Relaxed structures: Mg2PtO4

A uniaxial stress strained Mg2PtO4 along [001]. Positive strain is tensile. Indices refer to the conventional cell of the ordered crystal (Imma). The atoms and the rest of the lattice relaxed, so that the only stress is the imposed one.

Mg2PtO4 (Imma), -0.75% uniaxial strain along [001], relaxed in LDA (VASP):
{"group": "Imma", "cell": {"a": 5.885, "b": 6.115, "c": 8.355}, "sites": [["Mg", "4d", 0.25, 0.25, 0.75], ["Mg", "4e", 0, 0.25, 0.1422], ["O", "8h", 0, 0.0219, 0.7406], ["O", "8i", 0.2236, 0.25, 0.5008], ["Pt", "4b", 0, 0, 0.5]]}

Mg2PtO4 (Imma), -1.5% uniaxial strain along [001], relaxed in LDA (VASP):
{"group": "Imma", "cell": {"a": 5.903, "b": 6.13, "c": 8.292}, "sites": [["Mg", "4d", 0.25, 0.25, 0.75], ["Mg", "4e", 0, 0.25, 0.1418], ["O", "8h", 0, 0.0228, 0.7423], ["O", "8i", 0.2222, 0.25, 0.4997], ["Pt", "4b", 0, 0, 0.5]]}

Mg2PtO4 (Imma), -2.25% uniaxial strain along [001], relaxed in LDA (VASP):
{"group": "Imma", "cell": {"a": 5.921, "b": 6.144, "c": 8.229}, "sites": [["Mg", "4d", 0.25, 0.25, 0.75], ["Mg", "4e", 0, 0.25, 0.1415], ["O", "8h", 0, 0.0238, 0.744], ["O", "8i", 0.2207, 0.25, 0.4985], ["Pt", "4b", 0, 0, 0.5]]}

Mg2PtO4 (Imma), -2.25% uniaxial strain along [001], other dimensions held, relaxed in LDA (VASP):
{"group": "Imma", "cell": {"a": 5.868, "b": 6.101, "c": 8.229}, "sites": [["Mg", "4d", 0.25, 0.25, 0.75], ["Mg", "4e", 0, 0.25, 0.1413], ["O", "8h", 0, 0.0231, 0.7435], ["O", "8i", 0.2231, 0.25, 0.4996], ["Pt", "4b", 0, 0, 0.5]]}
